Relaxed structures: BaIrPtO6

In BaIrPtO6, a fraction x of the O atoms was replaced by S. Every composition used one cell of 9 atoms with 6 of these sites, and the atoms and the lattice relaxed.

BaIrPtO6 (P312), spin-polarized, relaxed in PBEsol (Quantum ESPRESSO):
{"group": "P312", "cell": {"a": 5.281, "c": 5.638}, "sites": [["Ba", "1a", 0, 0, 0], ["Ir", "1f", "2/3", "1/3", 0.5], ["O", "6l", 0.3804, 0.0059, 0.6892], ["Pt", "1d", "1/3", "2/3", 0.5]]}

BaIrPtS2O4 (C2), spin-polarized, relaxed in PBEsol (Quantum ESPRESSO) (doubtful):
{"group": "C2", "cell": {"a": 5.644, "b": 9.455, "c": 5.901, "beta": 98.39}, "sites": [["Ba", "2a", 0, 0.0632, 0], ["Ir", "2b", 0, 0.3234, 0.5], ["O", "4c", 0.1405, 0.4828, 0.682], ["O", "4c", 0.2117, 0.1829, 0.6654], ["Pt", "2b", 0, 0.6554, 0.5], ["S", "4c", 0.2096, 0.8132, 0.7419]]}

BaIrPtS4O2 (C2), relaxed in PBEsol (Quantum ESPRESSO):
{"group": "C2", "cell": {"a": 5.55, "b": 10.41, "c": 6.302, "beta": 97.78}, "sites": [["Ba", "2a", 0, 0.0761, 0], ["Ir", "2b", 0, 0.6541, 0.5], ["O", "4c", 0.1789, 0.1849, 0.3446], ["Pt", "2b", 0, 0.3229, 0.5], ["S", "4c", 0.1054, 0.4883, 0.2938], ["S", "4c", 0.1467, 0.8002, 0.2537]]}

BaIrPtS5O (P1), spin-polarized, unstable to distortion according to a learned potential, relaxed in PBEsol (Quantum ESPRESSO):
9
Lattice="-3.1578 4.6806 -0.2174 -3.1765 -4.691 -0.2144 0.4617 0.0003 6.6246" pbc="T T T"
Ba -0.389 -0.012 0.478
S -4.626 -1.844 1.494
S -4.607 1.813 1.471
O -2.29 0.006 2.05
Pt -2.89 -1.628 3.063
Ir -2.89 1.635 3.05
S -0.925 -1.48 4.39
S -3.919 0.019 4.374
S -0.952 1.449 4.401
